Relaxed structures: MgSiN2

The amount of Sb in MgSiN2 was varied, by putting it in place of one Mg atom in cells of 64, 32 and 16 atoms. In each cell the atoms and the lattice relaxed.

MgSiN2 (Pna21), relaxed in r2SCANh:
{"group": "Pna2_1", "cell": {"a": 5.261, "b": 6.441, "c": 4.973}, "sites": [["Mg", "4a", 0.0846, 0.1228, 0.0005], ["N", "4a", 0.0484, 0.5952, 0.36], ["N", "4a", 0.1094, 0.1558, 0.4236], ["Si", "4a", 0.0701, 0.6255, 0.013]]}

Sb substituting for Mg in MgSiN2 (Pna21), 12.5% Sb, spin-polarized, relaxed in HSE06:
32
Lattice="-5.2842 0.0079 -5.0535 5.3005 0.0024 -5.0702 -0.0046 -6.5428 5.0685" pbc="T T T"
Mg -0.512 -0.834 -7.409
N -0.334 -3.68 -5.892
N 2.06 -2.269 -5.46
N -0.52 -1.003 -5.293
Si 0.394 -2.431 -4.973
Si 2.997 -0.854 -5.027
Si -2.244 -0.796 -4.986
Sb 0.225 -5.732 -4.906
N -2.416 -0.599 -3.251
N 2.905 -0.634 -3.299
N 0.294 -2.726 -3.247
N 3.221 -4.312 -2.945
N -2.061 -4.238 -2.926
N 0.554 -5.558 -2.688
Mg -0.425 -0.817 -2.637
Si -2.948 -5.703 -2.492
Mg 2.215 -2.479 -2.527
Mg -3.111 -2.443 -2.52
Si 2.304 -5.73 -2.43
Si -0.389 -4.08 -2.398
N -2.543 -5.927 -0.847
N 2.414 -5.939 -0.708
N -0.227 -3.89 -0.682
N -0.662 -1.176 -0.518
N 2.071 -2.211 -0.402
Mg 0.456 -5.718 -0.005
Mg -2.188 -4.086 -0.002
Mg 3.091 -4.062 0.012
Si 0.382 -2.459 0.044
N 0.235 -2.609 1.777
N 0.608 -5.485 2.177
Si -0.377 -4.051 2.54

Sb substituting for Mg in MgSiN2 (Pna21), 12.5% Sb, spin-polarized, relaxed in PBEsol:
32
Lattice="-5.2936 0.0015 -5.0649 5.3083 0.0031 -5.08 -0.0083 -6.5636 5.0755" pbc="T T T"
Mg -0.502 -0.838 -7.439
N -0.326 -3.708 -5.899
N 2.062 -2.275 -5.471
N -0.529 -1.009 -5.319
Si 0.392 -2.439 -4.982
Si 3.006 -0.855 -5.036
Si -2.258 -0.804 -4.997
Sb 0.226 -5.758 -4.929
N -2.419 -0.606 -3.256
N 2.912 -0.637 -3.3
N 0.289 -2.727 -3.25
N 3.223 -4.321 -2.951
N -2.071 -4.255 -2.937
N 0.554 -5.573 -2.697
Mg -0.425 -0.82 -2.635
Si -2.959 -5.726 -2.503
Mg -3.112 -2.454 -2.523
Mg 2.22 -2.485 -2.532
Si 2.306 -5.747 -2.439
Si -0.394 -4.094 -2.407
N -2.572 -5.94 -0.842
N 2.413 -5.956 -0.709
N -0.232 -3.914 -0.681
N -0.67 -1.201 -0.537
N 2.075 -2.223 -0.406
Mg 0.45 -5.744 -0.007
Mg -2.201 -4.096 0.001
Mg 3.093 -4.079 0.011
Si 0.382 -2.473 0.041
N 0.237 -2.616 1.783
N 0.602 -5.508 2.173
Si -0.377 -4.066 2.542

Sb substituting for Mg in MgSiN2 (Pna21), 12.5% Sb, spin-polarized, relaxed in r2SCAN:
32
Lattice="-5.2929 0.0052 -5.0612 5.309 0.0013 -5.0778 -0.0055 -6.5476 5.0737" pbc="T T T"
Mg -0.514 -0.834 -7.425
N -0.331 -3.69 -5.901
N 2.062 -2.274 -5.47
N -0.522 -1.01 -5.304
Si 0.396 -2.437 -4.979
Si 3.002 -0.858 -5.036
Si -2.248 -0.801 -4.994
Sb 0.226 -5.736 -4.911
N 0.295 -2.727 -3.251
N -2.419 -0.599 -3.257
N 2.91 -0.637 -3.306
N 3.227 -4.315 -2.949
N -2.064 -4.242 -2.931
N 0.555 -5.56 -2.679
Mg -0.426 -0.816 -2.643
Si -2.953 -5.711 -2.501
Mg 2.218 -2.481 -2.532
Mg -3.116 -2.446 -2.527
Si 2.309 -5.735 -2.433
Si -0.391 -4.08 -2.399
N -2.546 -5.937 -0.854
N 2.417 -5.946 -0.71
N -0.234 -3.893 -0.68
N -0.668 -1.185 -0.53
N 2.073 -2.216 -0.402
Mg 0.456 -5.725 -0.013
Mg -2.197 -4.094 -0.003
Mg 3.097 -4.069 0.011
Si 0.381 -2.462 0.044
N 0.235 -2.607 1.781
N 0.609 -5.489 2.171
Si -0.377 -4.054 2.541

Sb substituting for Mg in MgSiN2 (Pna21), 12.5% Sb, spin-polarized, relaxed in r2SCANh:
32
Lattice="-5.2806 0.0077 -5.049 5.2982 0.0015 -5.0671 -0.0048 -6.5349 5.0641" pbc="T T T"
Mg -0.515 -0.832 -7.402
N -0.335 -3.677 -5.888
N 2.06 -2.27 -5.459
N -0.516 -1.006 -5.285
Si 0.397 -2.432 -4.968
Si 2.995 -0.856 -5.025
Si -2.239 -0.796 -4.982
Sb 0.228 -5.722 -4.897
N 2.902 -0.636 -3.3
N 0.297 -2.725 -3.244
N -2.414 -0.597 -3.249
N 3.219 -4.308 -2.943
N -2.058 -4.233 -2.925
N 0.552 -5.552 -2.673
Mg -0.423 -0.814 -2.641
Si -2.944 -5.698 -2.493
Mg 2.214 -2.477 -2.526
Mg -3.11 -2.44 -2.522
Si 2.303 -5.724 -2.426
Si -0.389 -4.072 -2.393
N -2.53 -5.926 -0.853
N 2.413 -5.933 -0.707
N -0.232 -3.881 -0.679
N -0.662 -1.172 -0.521
N 2.069 -2.209 -0.401
Mg 0.455 -5.71 -0.012
Mg -2.191 -4.086 -0.003
Mg 3.089 -4.059 0.01
Si 0.381 -2.454 0.045
N 0.233 -2.602 1.777
N 0.609 -5.476 2.171
Si -0.377 -4.045 2.537

Sb substituting for Mg in MgSiN2 (Pna21), 25% Sb, spin-polarized, relaxed in HSE06 (doubtful: the cells may differ in a second way, such as a distortion that only some of them made, so their differences needn't come from the stated change):
16
Lattice="0.0385 0.029 5.1198 5.3137 -0.0583 0.0406 -0.0715 6.6756 0.0375" pbc="T T T"
Mg 2.99 2.47 0.075
Si 0.304 4.176 0.081
Si 3 5.723 0.07
N 0.222 3.945 1.827
N 2.825 6.026 1.805
N 3.235 2.253 2.166
Si 2.382 0.789 2.635
Mg 2.168 4.136 2.598
Mg 4.797 5.807 2.638
Si 4.881 2.516 2.701
N 0.603 1.083 2.803
N 2.716 0.514 4.301
N 4.878 2.836 4.41
N 2.02 4.38 4.736
N 4.66 5.426 4.71
Sb 0.572 1.096 4.993

Sb substituting for Mg in MgSiN2 (Pna21), 25% Sb, spin-polarized, relaxed in PBEsol (doubtful: the cells may differ in a second way, such as a distortion that only some of them made, so their differences needn't come from the stated change):
16
Lattice="0.0404 0.0251 5.1276 5.3108 -0.0604 0.0428 -0.0738 6.6925 0.0323" pbc="T T T"
Mg 2.975 2.459 0.071
Si 0.319 4.185 0.081
Si 3.002 5.74 0.067
N 0.227 3.96 1.829
N 2.823 6.035 1.805
N 3.226 2.263 2.166
Si 2.372 0.791 2.635
Mg 2.178 4.14 2.599
Mg 4.798 5.819 2.635
Si 4.879 2.519 2.7
N 0.591 1.08 2.794
N 2.721 0.515 4.307
N 4.871 2.855 4.414
N 2.041 4.376 4.737
N 4.686 5.453 4.718
Sb 0.519 1.073 5.028

Sb substituting for Mg in MgSiN2 (Pna21), 25% Sb, spin-polarized, relaxed in r2SCAN (doubtful: the cells may differ in a second way, such as a distortion that only some of them made, so their differences needn't come from the stated change):
16
Lattice="0.0395 0.0291 5.1297 5.3197 -0.0591 0.0417 -0.0725 6.6866 0.0376" pbc="T T T"
Mg 2.99 2.468 0.076
Si 0.304 4.183 0.083
Si 3.002 5.73 0.071
N 0.222 3.954 1.831
N 2.831 6.036 1.808
N 3.238 2.257 2.171
Si 2.385 0.789 2.641
Mg 2.172 4.143 2.603
Mg 4.805 5.819 2.643
Si 4.887 2.522 2.708
N 0.604 1.087 2.803
N 2.725 0.512 4.307
N 4.881 2.845 4.419
N 2.023 4.385 4.746
N 4.665 5.43 4.718
Sb 0.569 1.096 5.011

Sb substituting for Mg in MgSiN2 (Pna21), 25% Sb, spin-polarized, relaxed in r2SCANh (doubtful: the cells may differ in a second way, such as a distortion that only some of them made, so their differences needn't come from the stated change):
16
Lattice="0.04 0.0293 5.1188 5.3079 -0.0597 0.0422 -0.0732 6.6732 0.0379" pbc="T T T"
Mg 2.984 2.464 0.076
Si 0.302 4.176 0.082
Si 2.995 5.718 0.071
N 0.22 3.945 1.826
N 2.822 6.024 1.805
N 3.231 2.251 2.167
Si 2.38 0.787 2.637
Mg 2.166 4.134 2.597
Mg 4.794 5.806 2.637
Si 4.875 2.516 2.703
N 0.603 1.085 2.804
N 2.717 0.51 4.3
N 4.871 2.837 4.41
N 2.019 4.377 4.737
N 4.655 5.42 4.709
Sb 0.572 1.098 4.994
